Relaxed structures: ZnGeN2

Biaxial strain was applied to ZnGeN2 in the (001) plane. Positive strain is tensile. The atoms and the rest of the lattice relaxed, so that the only stress is the imposed one.

ZnGeN2 (Pna21), -0.5% biaxial strain in the (001) plane, relaxed in PBE (GPAW):
{"group": "Pna2_1", "cell": {"a": 5.491, "b": 6.467, "c": 5.266}, "sites": [["Ge", "4a", 0.0769, 0.1253, 0.0006], ["N", "4a", 0.0672, 0.1116, 0.3594], ["N", "4a", 0.0967, 0.6387, 0.3906], ["Zn", "4a", 0.0843, 0.6248, 0.0004]]}

ZnGeN2 (Pna21), +0.5% biaxial strain in the (001) plane, relaxed in PBE (GPAW):
{"group": "Pna2_1", "cell": {"a": 5.546, "b": 6.532, "c": 5.241}, "sites": [["Ge", "4a", 0.0766, 0.1257, 0.9998], ["N", "4a", 0.0667, 0.1111, 0.3608], ["N", "4a", 0.0975, 0.6394, 0.3917], ["Zn", "4a", 0.0844, 0.6244, 0.9988]]}

ZnGeN2 (Pna21), +1% biaxial strain in the (001) plane, relaxed in PBE (GPAW):
{"group": "Pna2_1", "cell": {"a": 5.573, "b": 6.564, "c": 5.229}, "sites": [["Ge", "4a", 0.0764, 0.1258, 0.9994], ["N", "4a", 0.0665, 0.1108, 0.3614], ["N", "4a", 0.098, 0.6397, 0.3922], ["Zn", "4a", 0.0846, 0.6243, 0.998]]}

ZnGeN2 (Pna21), +1% biaxial strain in the (001) plane, other dimensions held, relaxed in PBE (GPAW):
{"group": "Pna2_1", "cell": {"a": 5.573, "b": 6.564, "c": 5.254}, "sites": [["Ge", "4a", 0.0763, 0.1257, 0.9996], ["N", "4a", 0.0664, 0.1108, 0.3608], ["N", "4a", 0.098, 0.6397, 0.3921], ["Zn", "4a", 0.0847, 0.6244, 0.9985]]}
